Relaxed structures: Hf5NbC2N4

The amount of Zr in Hf5NbC2N4 was varied, by putting it in place of one Hf atom (site 1 of 3) in cells of 36 and 12 atoms. In each cell the atoms and the lattice relaxed.

Zr substituting for Hf (site 1 of 3) in Hf5NbC2N4 (P-3m1), 6.67% Zr, relaxed in PBEsol (VASP):
{"group": "P31m", "cell": {"a": 5.525, "c": 15.584}, "sites": [["C", "1a", 0, 0, 0.9173], ["C", "2b", "1/3", "2/3", 0.9172], ["C", "3c", 0, 0.3358, 0.0816], ["Hf", "1a", 0, 0, 0.6653], ["Hf", "2b", "1/3", "2/3", 0.164], ["Hf", "2b", "1/3", "2/3", 0.6653], ["Hf", "3c", 0, 0.3329, 0.3349], ["Hf", "3c", 0, 0.3334, 0.8357], ["Hf", "3c", 0, 0.6668, 0.5003], ["N", "1a", 0, 0, 0.4169], ["N", "2b", "1/3", "2/3", 0.4168], ["N", "3c", 0, 0.3334, 0.5835], ["N", "3c", 0, 0.6624, 0.2526], ["N", "3c", 0, 0.6667, 0.7482], ["Nb", "3c", 0, 0.6666, 0.9997], ["Zr", "1a", 0, 0, 0.1641]]}

Zr substituting for Hf (site 1 of 3) in Hf5NbC2N4 (P-3m1), 20% Zr, relaxed in PBEsol (VASP):
12
Lattice="3.1953 0 0 -1.5977 2.7672 0 0 0 15.6107" pbc="T T T"
C 1.598 0.922 1.246
Zr 0 1.845 2.559
N 0 0 3.977
Hf 1.598 0.922 5.237
N 0 1.845 6.517
Hf 0 0 7.818
N 1.598 0.922 9.112
Hf 0 1.845 10.383
N 0 0 11.678
Hf 1.598 0.922 13.039
C 0 1.845 14.307
Nb 0 0 15.597
